Relaxed structures: NbMo3N4

The Nb and Mo atoms of NbMo3N4 were arranged in different patterns on the sites that they share. All patterns used one cell of 16 atoms with 8 of these sites, and the atoms and the lattice relaxed.

NbMo3N4 (P-3m1), relaxed in r2SCAN (VASP):
{"group": "P-3m1", "cell": {"a": 2.871, "c": 11.43}, "sites": [["Mo", "1b", 0, 0, 0.5], ["Mo", "2c", 0, 0, 0.2527], ["N", "2d", "1/3", "2/3", 0.3762], ["N", "2d", "1/3", "2/3", 0.8715], ["Nb", "1a", 0, 0, 0]]}

NbMo3N4 (P-3m1), relaxed in PBE (VASP):
{"group": "P-3m1", "cell": {"a": 2.88, "c": 11.448}, "sites": [["Mo", "1b", 0, 0, 0.5], ["Mo", "2c", 0, 0, 0.2527], ["N", "2d", "1/3", "2/3", 0.1285], ["N", "2d", "1/3", "2/3", 0.6238], ["Nb", "1a", 0, 0, 0]]}

NbMo3N4 (P-6m2), P-6m2 order with 12% unlike pairs, unstable to distortion according to a learned potential, relaxed in r2SCAN (VASP):
{"group": "P-6m2", "cell": {"a": 2.871, "c": 22.861}, "sites": [["Mo", "2g", 0, 0, 0.0618], ["Mo", "2g", 0, 0, 0.1855], ["Mo", "2g", 0, 0, 0.4381], ["N", "1e", "2/3", "1/3", 0], ["N", "1f", "2/3", "1/3", 0.5], ["N", "2h", "1/3", "2/3", 0.1237], ["N", "2h", "1/3", "2/3", 0.376], ["N", "2i", "2/3", "1/3", 0.2476], ["Nb", "2g", 0, 0, 0.3119]]}

NbMo3N4 (P-6m2), P-6m2 order with 6% unlike pairs, unstable to distortion according to a learned potential, relaxed in r2SCAN (VASP):
{"group": "P-6m2", "cell": {"a": 2.871, "c": 22.862}, "sites": [["Mo", "2g", 0, 0, 0.1909], ["Mo", "2g", 0, 0, 0.3146], ["Mo", "2g", 0, 0, 0.4381], ["N", "1e", "2/3", "1/3", 0], ["N", "1f", "2/3", "1/3", 0.5], ["N", "2h", "1/3", "2/3", 0.1289], ["N", "2h", "1/3", "2/3", 0.3764], ["N", "2i", "2/3", "1/3", 0.2526], ["Nb", "2g", 0, 0, 0.0644]]}
